Relaxed structures: Ag4CuIn

Films of Ag4CuIn with (11-20) faces were cut to different thicknesses. Each has the bulk's composition, and bare surfaces. The in-plane lattice was held at the bulk's, and all atoms relaxed.

Ag4CuIn (P3m1), relaxed in r2SCAN+D4:
{"group": "P3m1", "cell": {"a": 2.956, "c": 13.566}, "sites": [["Ag", "1b", "1/3", "2/3", 0.5768], ["Ag", "1b", "1/3", "2/3", 0.9184], ["Ag", "1c", "2/3", "1/3", 0.4052], ["Ag", "1c", "2/3", "1/3", 0.7479], ["Cu", "1b", "1/3", "2/3", 0.2544], ["In", "1c", "2/3", "1/3", 0.0972]]}

The (11-20) surface of Ag4CuIn (P3m1), 4.4 Å film, relaxed in r2SCAN:
18
Lattice="13.6255 0 0 0 5.1469 0 0 0 15.9375" pbc="T T F"
In 12.314 4.385 6.069
Ag 1.043 0.767 6.583
Ag 5.755 0.814 6.583
Ag 3.416 4.324 6.586
Ag 8.093 4.333 6.579
Cu 10.232 0.671 6.8
Ag 3.406 1.732 7.969
Ag 8.114 1.787 7.969
In 12.325 1.913 7.969
Ag 1.084 3.385 7.969
Ag 5.752 3.389 7.969
Cu 10.244 3.529 7.969
Cu 10.232 0.671 9.138
Ag 1.043 0.767 9.354
Ag 5.755 0.814 9.355
Ag 3.416 4.324 9.351
Ag 8.093 4.333 9.359
In 12.314 4.385 9.868

The (11-20) surface of Ag4CuIn (P3m1), 4.4 Å film, relaxed in PBEsol:
18
Lattice="13.493 0 0 0 5.0877 0 0 0 15.9375" pbc="T T F"
In 12.216 4.328 6.122
Ag 1.047 0.781 6.593
Ag 5.693 0.805 6.603
Ag 3.379 4.277 6.604
Ag 8.005 4.276 6.598
Cu 10.125 0.673 6.8
Ag 3.373 1.719 7.969
Ag 8.018 1.754 7.969
In 12.224 1.866 7.969
Ag 1.07 3.366 7.969
Ag 5.688 3.352 7.969
Cu 10.134 3.453 7.969
Cu 10.125 0.673 9.137
Ag 1.047 0.781 9.344
Ag 5.693 0.805 9.334
Ag 3.379 4.277 9.333
Ag 8.005 4.276 9.339
In 12.216 4.328 9.816

The (11-20) surface of Ag4CuIn (P3m1), 5.9 Å film, relaxed in r2SCAN:
24
Lattice="13.6255 0 0 0 5.1469 0 0 0 17.4062" pbc="T T F"
In 12.265 4.415 5.992
Ag 1.065 0.776 6.593
Ag 8.098 4.368 6.641
Ag 5.755 0.822 6.695
Ag 3.402 4.346 6.655
Cu 10.236 0.591 7.2
Cu 10.262 3.335 7.72
In 12.391 1.851 7.823
Ag 3.386 1.751 7.89
Ag 8.091 1.808 7.942
Ag 1.07 3.414 7.867
Ag 5.732 3.406 7.882
Ag 1.07 0.84 9.539
Ag 5.732 0.833 9.524
Ag 3.386 4.324 9.516
Ag 8.091 4.382 9.464
In 12.391 4.424 9.583
Cu 10.262 0.761 9.686
Cu 10.236 3.164 10.206
Ag 5.755 3.395 10.711
Ag 3.402 1.773 10.751
Ag 8.098 1.794 10.765
Ag 1.065 3.35 10.813
In 12.265 1.841 11.414

The (11-20) surface of Ag4CuIn (P3m1), 5.9 Å film, relaxed in PBEsol:
24
Lattice="13.493 0 0 0 5.0877 0 0 0 17.4062" pbc="T T F"
In 12.185 4.351 6.067
Ag 1.068 0.783 6.618
Ag 5.692 0.808 6.709
Ag 3.371 4.295 6.673
Ag 8.005 4.305 6.662
Cu 10.127 0.602 7.154
In 12.273 1.823 7.831
Cu 10.148 3.307 7.779
Ag 3.357 1.731 7.913
Ag 1.061 3.383 7.885
Ag 5.672 3.365 7.906
Ag 7.999 1.773 7.955
Ag 1.061 0.839 9.521
Ag 5.672 0.821 9.5
Ag 3.357 4.275 9.494
Ag 7.999 4.317 9.452
Cu 10.148 0.763 9.627
In 12.273 4.367 9.575
Cu 10.127 3.146 10.252
Ag 3.371 1.752 10.733
Ag 8.005 1.761 10.744
Ag 5.692 3.352 10.697
Ag 1.068 3.327 10.788
In 12.185 1.808 11.339

The (11-20) surface of Ag4CuIn (P3m1), 7.3 Å film, relaxed in r2SCAN:
30
Lattice="13.6255 0 0 0 5.1469 0 0 0 18.8749" pbc="T T F"
In 12.336 4.405 6.118
Ag 1.16 0.685 6.571
Ag 3.453 4.255 6.626
Ag 5.692 0.825 6.655
Ag 8.006 4.394 6.667
Cu 10.222 0.475 7.387
Cu 10.227 3.182 7.363
In 12.457 1.831 7.608
Ag 8.032 1.805 7.94
Ag 3.395 1.694 7.978
Ag 1.093 3.383 7.957
Ag 5.738 3.401 7.991
Ag 0.949 0.801 9.437
Ag 5.789 0.814 9.437
Cu 10.261 1.862 9.437
Ag 3.387 4.276 9.437
Ag 8.633 4.35 9.437
In 11.74 4.431 9.437
Ag 3.395 1.694 10.897
Ag 8.032 1.805 10.935
Ag 1.093 3.383 10.918
Ag 5.738 3.401 10.884
In 12.457 1.831 11.267
Cu 10.222 0.475 11.487
Cu 10.227 3.182 11.512
Ag 5.692 0.825 12.22
Ag 3.453 4.255 12.249
Ag 8.006 4.394 12.208
Ag 1.16 0.685 12.304
In 12.336 4.405 12.757

The (11-20) surface of Ag4CuIn (P3m1), 7.3 Å film, relaxed in PBEsol:
30
Lattice="13.493 0 0 0 5.0877 0 0 0 18.8749" pbc="T T F"
In 12.244 4.347 6.139
Ag 1.156 0.707 6.597
Ag 5.63 0.819 6.684
Ag 3.413 4.214 6.66
Ag 7.911 4.335 6.703
Cu 10.12 0.461 7.388
Cu 10.123 3.128 7.358
In 12.345 1.8 7.649
Ag 3.363 1.685 8.002
Ag 7.944 1.778 7.963
Ag 1.074 3.364 7.976
Ag 5.676 3.361 8.01
Ag 0.952 0.799 9.437
Ag 5.732 0.796 9.437
Cu 10.155 1.827 9.437
Ag 3.354 4.236 9.437
Ag 8.555 4.298 9.437
In 11.651 4.361 9.437
Ag 3.363 1.685 10.873
Ag 7.944 1.778 10.912
Ag 1.074 3.364 10.899
Ag 5.676 3.361 10.864
In 12.345 1.8 11.226
Cu 10.12 0.461 11.486
Cu 10.123 3.128 11.517
Ag 5.63 0.819 12.191
Ag 3.413 4.214 12.215
Ag 7.911 4.335 12.172
Ag 1.156 0.707 12.278
In 12.244 4.347 12.736

The (11-20) surface of Ag4CuIn (P3m1), 8.8 Å film, relaxed in r2SCAN:
36
Lattice="13.6255 0 0 0 5.1469 0 0 0 20.3436" pbc="T T F"
In 12.35 4.51 5.899
Ag 1.152 0.793 6.598
Ag 5.769 0.748 6.711
Ag 8.134 4.218 6.653
Ag 3.434 4.309 6.663
Cu 10.282 0.34 7.385
In 12.334 1.954 7.394
Ag 1.07 3.43 7.903
Ag 3.411 1.742 7.977
Ag 8.069 1.686 7.981
Ag 5.757 3.353 7.953
Cu 10.169 3.169 8.166
In 12.302 4.487 9.272
Ag 8.08 4.373 9.428
Ag 1.014 0.941 9.461
Ag 5.716 0.877 9.517
Ag 3.361 4.3 9.462
Cu 10.225 1.09 9.67
Cu 10.225 3.664 10.674
Ag 5.716 3.45 10.827
Ag 3.361 1.727 10.882
Ag 8.08 1.799 10.915
Ag 1.014 3.515 10.883
In 12.302 1.914 11.071
Cu 10.169 0.596 12.177
Ag 5.757 0.779 12.391
Ag 1.07 0.856 12.44
Ag 3.411 4.316 12.366
Ag 8.069 4.259 12.363
In 12.334 4.528 12.95
Cu 10.282 2.914 12.958
Ag 5.769 3.322 13.633
Ag 8.134 1.645 13.691
Ag 3.434 1.736 13.681
Ag 1.152 3.367 13.745
In 12.35 1.936 14.445

The (11-20) surface of Ag4CuIn (P3m1), 8.8 Å film, relaxed in PBEsol:
36
Lattice="13.493 0 0 0 5.0877 0 0 0 20.3436" pbc="T T F"
In 12.256 4.449 5.951
Ag 1.153 0.802 6.623
Ag 5.705 0.748 6.744
Ag 8.03 4.171 6.697
Ag 3.403 4.264 6.698
Cu 10.17 0.359 7.358
In 12.242 1.916 7.494
Ag 1.068 3.407 7.927
Ag 3.379 1.724 8.004
Ag 7.978 1.664 8.01
Ag 5.691 3.321 7.99
Cu 10.065 3.141 8.173
In 12.194 4.42 9.295
Ag 7.991 4.309 9.444
Ag 1.01 0.937 9.464
Ag 5.655 0.857 9.516
Ag 3.33 4.253 9.471
Cu 10.117 1.044 9.661
Cu 10.117 3.588 10.682
Ag 5.655 3.401 10.828
Ag 3.33 1.709 10.873
Ag 7.991 1.766 10.899
Ag 1.01 3.481 10.879
In 12.194 1.876 11.049
Cu 10.065 0.597 12.17
Ag 7.978 4.208 12.333
Ag 3.379 4.268 12.34
Ag 5.691 0.777 12.353
Ag 1.068 0.863 12.417
In 12.242 4.46 12.85
Cu 10.17 2.903 12.986
Ag 8.03 1.627 13.646
Ag 3.403 1.72 13.645
Ag 5.705 3.292 13.6
Ag 1.153 3.346 13.721
In 12.256 1.905 14.392

The (11-20) surface of Ag4CuIn (P3m1), 8.8 Å film, relaxed in r2SCAN+D4:
36
Lattice="13.5653 0 0 0 5.1198 0 0 0 20.3436" pbc="T T F"
In 12.29 4.481 5.908
Ag 1.153 0.798 6.589
Ag 5.742 0.755 6.708
Ag 8.093 4.192 6.652
Ag 3.422 4.279 6.658
Cu 10.232 0.343 7.384
In 12.289 1.937 7.419
Ag 1.067 3.423 7.91
Ag 3.396 1.73 7.985
Ag 8.028 1.676 7.991
Ag 5.73 3.344 7.965
Cu 10.126 3.152 8.171
In 12.252 4.459 9.279
Ag 8.042 4.346 9.43
Ag 1.01 0.942 9.458
Ag 5.69 0.87 9.514
Ag 3.347 4.278 9.461
Cu 10.179 1.073 9.67
Cu 10.179 3.633 10.674
Ag 5.69 3.43 10.829
Ag 3.347 1.718 10.883
Ag 8.042 1.786 10.914
Ag 1.01 3.502 10.885
In 12.252 1.899 11.065
Cu 10.126 0.592 12.172
Ag 5.73 0.784 12.379
Ag 1.067 0.863 12.434
Ag 8.028 4.236 12.353
Ag 3.396 4.29 12.359
In 12.289 4.497 12.924
Cu 10.232 2.903 12.959
Ag 5.742 3.315 13.636
Ag 8.093 1.632 13.692
Ag 3.422 1.719 13.685
Ag 1.153 3.358 13.754
In 12.29 1.921 14.436
